SrAg2SnGe (Imm2)

SrAg2SnGe was derived from SrAg2GaGe (Imm2) by replacing Ga by Sn.

How was it computed?
The DFT code relaxed the cell in r2SCAN, with the DFT code's soft PAW datasets, plane waves to 500 eV, Gaussian smearing of 0.1 eV. A copy was also relaxed with PBEsol and the machine-learned potential PET-OMat-S.

Computing times, on virtual CPUs of a shared Intel Xeon server
Method | k-points | One run
r2SCAN | 9×9×9 | 4.5 min on 2 CPUs
PBEsol | 9×9×9 | 3.8 min on 1 CPU
r2SCAN+SOC | 9×9×9 | 8.2 min on 2 CPUs
HISS | 7×7×7 | 3.3 min on 6 CPUs
PET-OMat-S | n/a | 1.8 s on 1 CPU
One run is the wall time to compute the 5-atom cell from scratch, at fixed geometry with those k-points, plus any analysis of its bands, orbitals and charges, which differs between methods.

The density of states is a broadened average over interpolated bands, and can be 20% or more from the value at the Fermi level itself.

Where are the atoms?
data_SrAg2SnGe
_symmetry_space_group_name_H-M 'Imm2'
_symmetry_Int_Tables_number 44
_cell_length_a 4.264
_cell_length_b 4.536
_cell_length_c 12.047
_cell_angle_alpha 90
_cell_angle_beta 90
_cell_angle_gamma 90
loop_
_atom_site_label
_atom_site_fract_x
_atom_site_fract_y
_atom_site_fract_z
Sn1 0.5 0 0.2468
Ge1 0 0 0.396
Sr1 0 0 0.997
Ag1 0 0 0.6101
Ag2 0 0.5 0.2683

What does the calculation predict?
Property | r2SCAN | PBEsol | PET-OMat-S
Formation energy (eV/atom) | −0.339 | −0.366 | −0.331
Volume per atom (Å³) | 23.30 | 22.56 | 24.13
Bulk modulus (GPa) | n/a | 66 | 50
Density of states at E_F (states/eV per atom) | 0.26 | 0.27 | n/a
Shear modulus (GPa) | n/a | 32 | 23
Debye temperature from elasticity (K) | n/a | 248 | 212
Highest phonon at Γ (cm⁻¹) | 208 | 214 | 195

It has no band gap in r2SCAN. It has none in HISS either.

What is known of its stability?
At 0 K, r2SCAN finds no imaginary vibration at the zone centre.